Relaxed structures: MgS

In MgS, one Mg atom in 16 (site 1 of 2) was replaced by Cu, Ag or In. All runs used one cell of 32 atoms, in which the atoms and the lattice relaxed.

Cu substituting for Mg (site 1 of 2) in MgS (P63mc), 1 in 16, spin-polarized, relaxed in r2SCAN:
{"group": "P3m1", "cell": {"a": 7.976, "c": 13.017}, "sites": [["Cu", "1a", 0, 0, 0.7522], ["Mg", "1b", "1/3", "2/3", 0.2513], ["Mg", "1c", "2/3", "1/3", 0.4978], ["Mg", "1c", "2/3", "1/3", 0.9995], ["Mg", "3d", 0.1653, 0.3306, 0.501], ["Mg", "3d", 0.1654, 0.3308, 0.9977], ["Mg", "3d", 0.3327, 0.1663, 0.2496], ["Mg", "3d", 0.5009, 0.0018, 0.7506], ["S", "1a", 0, 0, 0.9311], ["S", "1b", "1/3", "2/3", 0.4408], ["S", "1c", "2/3", "1/3", 0.1878], ["S", "1c", "2/3", "1/3", 0.686], ["S", "3d", 0.16, 0.32, 0.6902], ["S", "3d", 0.1668, 0.3336, 0.1867], ["S", "3d", 0.333, 0.1665, 0.4375], ["S", "3d", 0.5001, 0.0001, 0.9379]]}

Cu substituting for Mg (site 1 of 2) in MgS (P63mc), 1 in 16, spin-polarized, relaxed in PBEsol:
{"group": "P3m1", "cell": {"a": 7.962, "c": 12.964}, "sites": [["Cu", "1a", 0, 0, 0.7502], ["Mg", "1b", "1/3", "2/3", 0.2512], ["Mg", "1c", "2/3", "1/3", 0.4973], ["Mg", "1c", "2/3", "1/3", 0.9998], ["Mg", "3d", 0.165, 0.3299, 0.9968], ["Mg", "3d", 0.1652, 0.3305, 0.502], ["Mg", "3d", 0.3323, 0.1661, 0.2496], ["Mg", "3d", 0.5008, 0.0016, 0.7505], ["S", "1a", 0, 0, 0.9281], ["S", "1b", "1/3", "2/3", 0.4414], ["S", "1c", "2/3", "1/3", 0.1884], ["S", "1c", "2/3", "1/3", 0.6858], ["S", "3d", 0.1588, 0.3177, 0.6916], ["S", "3d", 0.1667, 0.3335, 0.1863], ["S", "3d", 0.3325, 0.1663, 0.4377], ["S", "3d", 0.5002, 0.0003, 0.9381]]}

Ag substituting for Mg (site 1 of 2) in MgS (P63mc), 1 in 16, spin-polarized, relaxed in r2SCAN:
{"group": "P3m1", "cell": {"a": 8.017, "c": 13.084}, "sites": [["Ag", "1a", 0, 0, 0.7487], ["Mg", "1b", "1/3", "2/3", 0.2493], ["Mg", "1c", "2/3", "1/3", 0.0002], ["Mg", "1c", "2/3", "1/3", 0.4993], ["Mg", "3d", 0.1662, 0.3325, 0.0002], ["Mg", "3d", 0.1668, 0.3337, 0.497], ["Mg", "3d", 0.3334, 0.1667, 0.25], ["Mg", "3d", 0.5015, 0.003, 0.7524], ["S", "1a", 0, 0, 0.9426], ["S", "1b", "1/3", "2/3", 0.436], ["S", "1c", "2/3", "1/3", 0.188], ["S", "1c", "2/3", "1/3", 0.6876], ["S", "3d", 0.0001, 0.5, 0.939], ["S", "3d", 0.1667, 0.3334, 0.1884], ["S", "3d", 0.1713, 0.3426, 0.6848], ["S", "3d", 0.3339, 0.1669, 0.4376]]}

Ag substituting for Mg (site 1 of 2) in MgS (P63mc), 1 in 16, spin-polarized, relaxed in PBEsol:
{"group": "P3m1", "cell": {"a": 7.991, "c": 13.061}, "sites": [["Ag", "1a", 0, 0, 0.7488], ["Mg", "1b", "1/3", "2/3", 0.2495], ["Mg", "1c", "2/3", "1/3", 0.0001], ["Mg", "1c", "2/3", "1/3", 0.4992], ["Mg", "3d", 0.1658, 0.3316, 0.0002], ["Mg", "3d", 0.1667, 0.3334, 0.4974], ["Mg", "3d", 0.3334, 0.1667, 0.25], ["Mg", "3d", 0.5013, 0.0027, 0.7525], ["S", "1a", 0, 0, 0.94], ["S", "1b", "1/3", "2/3", 0.4364], ["S", "1c", "2/3", "1/3", 0.1878], ["S", "1c", "2/3", "1/3", 0.6874], ["S", "3d", 0.0003, 0.5002, 0.9391], ["S", "3d", 0.1667, 0.3334, 0.1882], ["S", "3d", 0.1694, 0.3387, 0.6853], ["S", "3d", 0.3339, 0.167, 0.4375]]}

In substituting for Mg (site 1 of 2) in MgS (P63mc), 1 in 16, spin-polarized, relaxed in r2SCAN:
{"group": "P3m1", "cell": {"a": 8.068, "c": 13.129}, "sites": [["In", "1a", 0, 0, 0.7528], ["Mg", "1b", "1/3", "2/3", 0.2497], ["Mg", "1c", "2/3", "1/3", 0.5001], ["Mg", "1c", "2/3", "1/3", 0.9983], ["Mg", "3d", 0.0001, 0.5, 0.75], ["Mg", "3d", 0.1679, 0.3358, 0.494], ["Mg", "3d", 0.1689, 0.3379, 0.0035], ["Mg", "3d", 0.3345, 0.1673, 0.2498], ["S", "1a", 0, 0, 0.9579], ["S", "1b", "1/3", "2/3", 0.4341], ["S", "1c", "2/3", "1/3", 0.1864], ["S", "1c", "2/3", "1/3", 0.6889], ["S", "3d", 0.001, 0.5005, 0.9379], ["S", "3d", 0.1673, 0.3347, 0.1905], ["S", "3d", 0.1762, 0.3524, 0.6808], ["S", "3d", 0.3347, 0.1673, 0.4374]]}

In substituting for Mg (site 1 of 2) in MgS (P63mc), 1 in 16, spin-polarized, relaxed in PBEsol:
{"group": "P3m1", "cell": {"a": 8.065, "c": 13.056}, "sites": [["In", "1a", 0, 0, 0.7487], ["Mg", "1b", "1/3", "2/3", 0.2482], ["Mg", "1c", "2/3", "1/3", 0.5], ["Mg", "1c", "2/3", "1/3", 0.9991], ["Mg", "3d", 0.1682, 0.3363, 0.4942], ["Mg", "3d", 0.1683, 0.3366, 0.0024], ["Mg", "3d", 0.3343, 0.1672, 0.2501], ["Mg", "3d", 0.5003, 0.0007, 0.7508], ["S", "1a", 0, 0, 0.9522], ["S", "1b", "1/3", "2/3", 0.4336], ["S", "1c", "2/3", "1/3", 0.1876], ["S", "1c", "2/3", "1/3", 0.6895], ["S", "3d", 0.0005, 0.5003, 0.939], ["S", "3d", 0.1668, 0.3336, 0.1902], ["S", "3d", 0.1768, 0.3536, 0.6821], ["S", "3d", 0.3344, 0.1672, 0.4382]]}
